Magnetic moments of Ag2V3BiO8 (P2/c)

The starting structure is that of Li2V3SbO8 (P2/c), with Li replaced by Ag, and Sb replaced by Bi.

VASP relaxed the atoms and the lattice in PBE+U, with PBE PAW potentials (O, V_pv, Ag, Bi), a 520 eV cutoff, Gaussian smearing of 0.05 eV, U = 3.25 eV on V d and 4×4×3 k-points along the computed cell's own vectors. r2SCAN was run once at that geometry, with no U, from the same starting spins. The spins are collinear and spin–orbit coupling is left out, so no moment has an orbital part. An atom's moment is the part within a sphere round it, so the atoms' moments needn't add up to the cell's. In a test, such moments on V to Ni lay typically 0.2 to 0.4 μB from measured ordered moments. In a test, a search of spin orders like the one below ended with antiparallel spins for three in four known antiferromagnets, and with parallel ones for seven in eight ferromagnets.

Computing times, on virtual CPUs of a shared server
Method | k-points | Work | Runs | Total CPU time
PBE+U (VASP) | 4×4×3 | 1 cell of 28 atoms, relaxed | 7 | 20 h
r2SCAN (VASP) | 4×4×3 | 1 cell of 28 atoms, fixed geometry | 1 | 2.6 h
A total includes any relaxation, mostly from another method's geometry, and further runs for band edges, spin states, other properties or references, whose cells and meshes can differ.

The PBE+U formation energy is against the pure elements, each relaxed by the same method but with no U on V. It includes the fitted corrections of Wang et al. (2021) that the Materials Project uses: −0.687 eV for each O and −1.700 eV for each V. In a test on known compounds, such values lay typically 0.05 eV per atom from measured enthalpies, and over 0.18 in one case of ten. It doesn't show whether the crystal is stable against other compounds.

The crystal is monoclinic (P2/c). Its 28-atom cell in JSON:
{"lattice_angstrom": [[6.6308, 0.0, 0.3537], [0.0, 6.1034, 0.0], [-5.9132, 0.0, 8.7296]], "species": ["O", "O", "O", "O", "O", "O", "O", "O", "O", "O", "O", "O", "O", "O", "O", "O", "V", "V", "V", "V", "V", "V", "Ag", "Ag", "Ag", "Ag", "Bi", "Bi"], "fractional": [[0.6864, 0.7624, 0.9727], [0.6864, 0.2376, 0.4727], [0.3136, 0.7624, 0.5273], [0.3136, 0.2376, 0.0273], [0.314, 0.5313, 0.7759], [0.3104, 0.0191, 0.2768], [0.3104, 0.9809, 0.7768], [0.314, 0.4687, 0.2759], [0.3116, 0.7637, 0.0031], [0.3116, 0.2363, 0.5031], [0.6884, 0.7637, 0.4969], [0.6884, 0.2363, 0.9969], [0.686, 0.5313, 0.7241], [0.6896, 0.0191, 0.2232], [0.6896, 0.9809, 0.7232], [0.686, 0.4687, 0.2241], [0.5, 0.2423, 0.25], [0.5, 0.0, 0.5], [0.5, 0.0, 0.0], [0.5, 0.7577, 0.75], [0.5, 0.5, 0.0], [0.5, 0.5, 0.5], [0.0732, 0.7322, 0.1131], [0.0732, 0.2678, 0.6131], [0.9268, 0.7322, 0.3869], [0.9268, 0.2678, 0.8869], [0.0, 0.7562, 0.75], [0.0, 0.2438, 0.25]]}

Spin moments in μB, in the same order of atoms:
PBE+U: 0.01 0.01 0.01 0.01 0.00 0.01 0.01 0.00 −0.04 −0.04 −0.04 −0.04 0.00 0.01 0.01 0.00 −1.00 1.03 1.03 −1.00 1.88 1.88 0.00 0.00 0.00 0.00 0.00 0.00
r2SCAN: 0.02 0.02 0.02 0.02 0.00 0.02 0.02 0.00 −0.05 −0.05 −0.05 −0.05 0.00 0.02 0.02 0.00 −0.94 1.04 1.04 −0.94 1.76 1.76 0.01 0.01 0.01 0.01 0.00 0.00

Net spin moment of the 28-atom cell: PBE+U gives 4.00 μB, r2SCAN gives 4.01 μB
Formation energy: PBE+U gives −1.820 eV/atom
Volume: PBE+U gives 13.07 Å³ per atom

In PBE+U the state given has antiparallel spins that don't cancel, and a gap at the computed k-points. Its spins started with sizes of 3 μB on V. The crystal was first relaxed from a start with parallel spins, and two other patterns of signs were then tried at that geometry. The lower lay 4 meV per atom of V below the first state, so it was relaxed in its turn and is the one given. The first had parallel spins, with a net moment of 8.00 μB for this cell. So small a difference leaves the true order open. The relaxation kept the symmetry of the atoms and their starting spins. Any distortions of under 0.02 Å were then averaged out.